Relaxed structures: Nb3Se2

Biaxial strain was applied to Nb3Se2 in the (001) plane. Positive strain is tensile. The atoms and the rest of the lattice relaxed, so that the only stress is the imposed one.

Nb3Se2 (I4/mmm), relaxed in rev-vdW-DF2 (Quantum ESPRESSO):
{"group": "I4/mmm", "cell": {"a": 3.401, "c": 16.836}, "sites": [["Nb", "2a", 0, 0, 0], ["Nb", "4e", 0, 0, 0.4071], ["Se", "4e", 0, 0, 0.1656]]}

Nb3Se2 (I4/mmm), +1% biaxial strain in the (001) plane, relaxed in r2SCAN+D3(BJ) (VASP):
{"group": "I4/mmm", "cell": {"a": 3.427, "c": 16.583}, "sites": [["Nb", "2a", 0, 0, 0], ["Nb", "4e", 0, 0, 0.4052], ["Se", "4e", 0, 0, 0.1659]]}

Nb3Se2 (I4/mmm), +1% biaxial strain in the (001) plane, relaxed in rev-vdW-DF2 (Quantum ESPRESSO):
{"group": "I4/mmm", "cell": {"a": 3.435, "c": 16.725}, "sites": [["Nb", "2a", 0, 0, 0], ["Nb", "4e", 0, 0, 0.4066], ["Se", "4e", 0, 0, 0.1656]]}

Nb3Se2 (I4/mmm), +2% biaxial strain in the (001) plane, relaxed in r2SCAN+D3(BJ) (VASP):
{"group": "I4/mmm", "cell": {"a": 3.461, "c": 16.497}, "sites": [["Nb", "2a", 0, 0, 0], ["Nb", "4e", 0, 0, 0.4047], ["Se", "4e", 0, 0, 0.166]]}

Nb3Se2 (I4/mmm), +2% biaxial strain in the (001) plane, relaxed in rev-vdW-DF2 (Quantum ESPRESSO):
{"group": "I4/mmm", "cell": {"a": 3.469, "c": 16.621}, "sites": [["Nb", "2a", 0, 0, 0], ["Nb", "4e", 0, 0, 0.4061], ["Se", "4e", 0, 0, 0.1658]]}

Nb3Se2 (I4/mmm), +3% biaxial strain in the (001) plane, relaxed in r2SCAN+D3(BJ) (VASP):
{"group": "I4/mmm", "cell": {"a": 3.495, "c": 16.411}, "sites": [["Nb", "2a", 0, 0, 0], ["Nb", "4e", 0, 0, 0.4043], ["Se", "4e", 0, 0, 0.1661]]}

Nb3Se2 (I4/mmm), +3% biaxial strain in the (001) plane, relaxed in rev-vdW-DF2 (Quantum ESPRESSO):
{"group": "I4/mmm", "cell": {"a": 3.503, "c": 16.523}, "sites": [["Nb", "2a", 0, 0, 0], ["Nb", "4e", 0, 0, 0.4056], ["Se", "4e", 0, 0, 0.1659]]}

Nb3Se2 (I4/mmm), +3% biaxial strain in the (001) plane, other dimensions held, relaxed in r2SCAN+D3(BJ) (VASP):
{"group": "I4/mmm", "cell": {"a": 3.495, "c": 16.675}, "sites": [["Nb", "2a", 0, 0, 0], ["Nb", "4e", 0, 0, 0.4058], ["Se", "4e", 0, 0, 0.1639]]}

Nb3Se2 (I4/mmm), +3% biaxial strain in the (001) plane, other dimensions held, relaxed in rev-vdW-DF2 (Quantum ESPRESSO):
{"group": "I4/mmm", "cell": {"a": 3.503, "c": 16.835}, "sites": [["Nb", "2a", 0, 0, 0], ["Nb", "4e", 0, 0, 0.4074], ["Se", "4e", 0, 0, 0.1633]]}
